Relaxed structures: InGa3N2As2

In InGa3N2As2, one N atom in 8 (next to 3 Ga and 1 In) was replaced by C, Si or P. All runs used one cell of 32 atoms, in which the atoms and the lattice relaxed.

InGa3N2As2 (R3m), relaxed in r2SCAN:
{"group": "R3m", "cell": {"a": 3.643, "c": 37.266}, "sites": [["As", "3a", 0, 0, 0.0532], ["As", "3a", 0, 0, 0.8116], ["Ga", "3a", 0, 0, 0.2547], ["Ga", "3a", 0, 0, 0.7467], ["Ga", "3a", 0, 0, 0.9869], ["In", "3a", 0, 0, 0.5164], ["N", "3a", 0, 0, 0.3067], ["N", "3a", 0, 0, 0.5738]]}

InGa3N2As2 (R3m), relaxed in PBEsol:
{"group": "R3m", "cell": {"a": 3.604, "c": 37.551}, "sites": [["As", "3a", 0, 0, 0.1887], ["As", "3a", 0, 0, 0.9476], ["Ga", "3a", 0, 0, 0.0136], ["Ga", "3a", 0, 0, 0.2532], ["Ga", "3a", 0, 0, 0.7453], ["In", "3a", 0, 0, 0.4825], ["N", "3a", 0, 0, 0.4258], ["N", "3a", 0, 0, 0.6933]]}

InGa3N2As2 (R3m), relaxed in r2SCAN+rVV10:
{"group": "R3m", "cell": {"a": 3.626, "c": 37.177}, "sites": [["As", "3a", 0, 0, 0.053], ["As", "3a", 0, 0, 0.8116], ["Ga", "3a", 0, 0, 0.2547], ["Ga", "3a", 0, 0, 0.7467], ["Ga", "3a", 0, 0, 0.9868], ["In", "3a", 0, 0, 0.5165], ["N", "3a", 0, 0, 0.3068], ["N", "3a", 0, 0, 0.5739]]}

C substituting for N (next to 3 Ga and 1 In) in InGa3N2As2 (R3m), 1 in 8, relaxed in r2SCAN:
{"group": "R3m", "cell": {"a": 7.244, "c": 37.443}, "sites": [["As", "3a", 0, 0, 0.3125], ["As", "3a", 0, 0, 0.552], ["As", "9b", 0.0015, 0.5008, 0.3108], ["As", "9b", 0.167, 0.334, 0.8864], ["C", "3a", 0, 0, 0.0734], ["Ga", "3a", 0, 0, 0.2474], ["Ga", "3a", 0, 0, 0.4863], ["Ga", "3a", 0, 0, 0.7548], ["Ga", "9b", 0.0023, 0.5011, 0.2464], ["Ga", "9b", 0.0088, 0.5044, 0.7546], ["Ga", "9b", 0.167, 0.334, 0.8204], ["In", "3a", 0, 0, 0.016], ["In", "9b", 0.168, 0.336, 0.3506], ["N", "3a", 0, 0, 0.8068], ["N", "9b", 0.1674, 0.3348, 0.4075], ["N", "9b", 0.1681, 0.3362, 0.1402]]}

C substituting for N (next to 3 Ga and 1 In) in InGa3N2As2 (R3m), 1 in 8, relaxed in PBEsol:
{"group": "R3m", "cell": {"a": 7.193, "c": 37.603}, "sites": [["As", "3a", 0, 0, 0.4487], ["As", "3a", 0, 0, 0.6872], ["As", "9b", 0.0016, 0.5008, 0.4472], ["As", "9b", 0.1677, 0.3355, 0.0228], ["C", "3a", 0, 0, 0.9266], ["Ga", "3a", 0, 0, 0.2451], ["Ga", "3a", 0, 0, 0.5142], ["Ga", "3a", 0, 0, 0.752], ["Ga", "9b", 0.0011, 0.5005, 0.5133], ["Ga", "9b", 0.1679, 0.3359, 0.0868], ["Ga", "9b", 0.1707, 0.3413, 0.5788], ["In", "3a", 0, 0, 0.9837], ["In", "9b", 0.004, 0.502, 0.982], ["N", "3a", 0, 0, 0.1932], ["N", "9b", 0.0007, 0.5003, 0.9255], ["N", "9b", 0.0023, 0.5011, 0.1933]]}

C substituting for N (next to 3 Ga and 1 In) in InGa3N2As2 (R3m), 1 in 8, relaxed in r2SCAN+rVV10:
{"group": "R3m", "cell": {"a": 7.213, "c": 37.356}, "sites": [["As", "3a", 0, 0, 0.0519], ["As", "3a", 0, 0, 0.8125], ["As", "9b", 0.0015, 0.5008, 0.8106], ["As", "9b", 0.1672, 0.3344, 0.3863], ["C", "3a", 0, 0, 0.5734], ["Ga", "3a", 0, 0, 0.2548], ["Ga", "3a", 0, 0, 0.7476], ["Ga", "3a", 0, 0, 0.9863], ["Ga", "9b", 0.0022, 0.5011, 0.7464], ["Ga", "9b", 0.0082, 0.5041, 0.2546], ["Ga", "9b", 0.1671, 0.3342, 0.3204], ["In", "3a", 0, 0, 0.516], ["In", "9b", 0.1682, 0.3364, 0.8507], ["N", "3a", 0, 0, 0.3069], ["N", "9b", 0.1672, 0.3344, 0.9077], ["N", "9b", 0.168, 0.3361, 0.6402]]}

Si substituting for N (next to 3 Ga and 1 In) in InGa3N2As2 (R3m), 1 in 8, relaxed in r2SCAN:
{"group": "R3m", "cell": {"a": 7.336, "c": 37.815}, "sites": [["As", "3a", 0, 0, 0.0516], ["As", "3a", 0, 0, 0.8139], ["As", "9b", 0.0269, 0.5135, 0.809], ["As", "9b", 0.1679, 0.3358, 0.3871], ["Ga", "3a", 0, 0, 0.2563], ["Ga", "3a", 0, 0, 0.7481], ["Ga", "3a", 0, 0, 0.9881], ["Ga", "9b", 0.0047, 0.5024, 0.7453], ["Ga", "9b", 0.1679, 0.3357, 0.3208], ["Ga", "9b", 0.1774, 0.3547, 0.5894], ["In", "3a", 0, 0, 0.5036], ["In", "9b", 0.1669, 0.3338, 0.8522], ["N", "3a", 0, 0, 0.3075], ["N", "9b", 0.0068, 0.5034, 0.5754], ["N", "9b", 0.1705, 0.3411, 0.6415], ["Si", "3a", 0, 0, 0.5689]]}

Si substituting for N (next to 3 Ga and 1 In) in InGa3N2As2 (R3m), 1 in 8, relaxed in PBEsol:
{"group": "R3m", "cell": {"a": 7.294, "c": 37.876}, "sites": [["As", "3a", 0, 0, 0.1854], ["As", "3a", 0, 0, 0.9491], ["As", "9b", 0.0036, 0.5018, 0.9464], ["As", "9b", 0.1837, 0.3674, 0.5246], ["Ga", "3a", 0, 0, 0.0124], ["Ga", "3a", 0, 0, 0.2511], ["Ga", "3a", 0, 0, 0.7436], ["Ga", "9b", 0.0031, 0.5016, 0.0126], ["Ga", "9b", 0.0204, 0.5102, 0.744], ["Ga", "9b", 0.1693, 0.3386, 0.588], ["In", "3a", 0, 0, 0.4981], ["In", "9b", 0.0003, 0.5001, 0.4803], ["N", "3a", 0, 0, 0.6922], ["N", "9b", 0.0058, 0.5029, 0.6919], ["N", "9b", 0.1694, 0.3388, 0.7574], ["Si", "3a", 0, 0, 0.4326]]}

Si substituting for N (next to 3 Ga and 1 In) in InGa3N2As2 (R3m), 1 in 8, relaxed in r2SCAN+rVV10:
{"group": "R3m", "cell": {"a": 7.3, "c": 37.745}, "sites": [["As", "3a", 0, 0, 0.4486], ["As", "3a", 0, 0, 0.6858], ["As", "9b", 0.0032, 0.5016, 0.4464], ["As", "9b", 0.1809, 0.3618, 0.0246], ["Ga", "3a", 0, 0, 0.2437], ["Ga", "3a", 0, 0, 0.512], ["Ga", "3a", 0, 0, 0.7515], ["Ga", "9b", 0.0027, 0.5014, 0.5125], ["Ga", "9b", 0.0211, 0.5106, 0.2439], ["Ga", "9b", 0.169, 0.3379, 0.0881], ["In", "3a", 0, 0, 0.9969], ["In", "9b", 0.0014, 0.5007, 0.9809], ["N", "3a", 0, 0, 0.1923], ["N", "9b", 0.0069, 0.5034, 0.1918], ["N", "9b", 0.1697, 0.3394, 0.2577], ["Si", "3a", 0, 0, 0.9316]]}

P substituting for N (next to 3 Ga and 1 In) in InGa3N2As2 (R3m), 1 in 8, relaxed in r2SCAN:
{"group": "R3m", "cell": {"a": 7.347, "c": 37.687}, "sites": [["As", "3a", 0, 0, 0.1854], ["As", "3a", 0, 0, 0.9473], ["As", "9b", 0.0045, 0.5023, 0.9467], ["As", "9b", 0.1779, 0.3558, 0.5243], ["Ga", "3a", 0, 0, 0.0112], ["Ga", "3a", 0, 0, 0.2512], ["Ga", "3a", 0, 0, 0.7463], ["Ga", "9b", 0.0001, 0.5001, 0.255], ["Ga", "9b", 0.0015, 0.5008, 0.013], ["Ga", "9b", 0.0336, 0.5168, 0.7434], ["In", "3a", 0, 0, 0.4952], ["In", "9b", 0.0088, 0.5044, 0.4811], ["N", "3a", 0, 0, 0.6941], ["N", "9b", 0.0039, 0.502, 0.6918], ["N", "9b", 0.1777, 0.3553, 0.7579], ["P", "3a", 0, 0, 0.4295]]}

P substituting for N (next to 3 Ga and 1 In) in InGa3N2As2 (R3m), 1 in 8, relaxed in PBEsol:
{"group": "R3m", "cell": {"a": 7.277, "c": 37.906}, "sites": [["As", "3a", 0, 0, 0.4485], ["As", "3a", 0, 0, 0.6837], ["As", "9b", 0.0088, 0.5044, 0.447], ["As", "9b", 0.1822, 0.3643, 0.0253], ["Ga", "3a", 0, 0, 0.2452], ["Ga", "3a", 0, 0, 0.5119], ["Ga", "3a", 0, 0, 0.7493], ["Ga", "9b", 0.0004, 0.5002, 0.7554], ["Ga", "9b", 0.0029, 0.5014, 0.5129], ["Ga", "9b", 0.0305, 0.5152, 0.2434], ["In", "3a", 0, 0, 0.9972], ["In", "9b", 0.0121, 0.506, 0.9801], ["N", "3a", 0, 0, 0.1932], ["N", "9b", 0.0015, 0.5008, 0.192], ["N", "9b", 0.1745, 0.3489, 0.2572], ["P", "3a", 0, 0, 0.9312]]}

P substituting for N (next to 3 Ga and 1 In) in InGa3N2As2 (R3m), 1 in 8, relaxed in r2SCAN+rVV10:
{"group": "R3m", "cell": {"a": 7.306, "c": 37.631}, "sites": [["As", "3a", 0, 0, 0.1848], ["As", "3a", 0, 0, 0.9476], ["As", "9b", 0.0059, 0.503, 0.9468], ["As", "9b", 0.1787, 0.3573, 0.5247], ["Ga", "3a", 0, 0, 0.0113], ["Ga", "3a", 0, 0, 0.2505], ["Ga", "3a", 0, 0, 0.7461], ["Ga", "9b", 0.0003, 0.5001, 0.2551], ["Ga", "9b", 0.0019, 0.5009, 0.0129], ["Ga", "9b", 0.0327, 0.5163, 0.7434], ["In", "3a", 0, 0, 0.4958], ["In", "9b", 0.0104, 0.5052, 0.4809], ["N", "3a", 0, 0, 0.6938], ["N", "9b", 0.0031, 0.5016, 0.6918], ["N", "9b", 0.1764, 0.3528, 0.7577], ["P", "3a", 0, 0, 0.43]]}
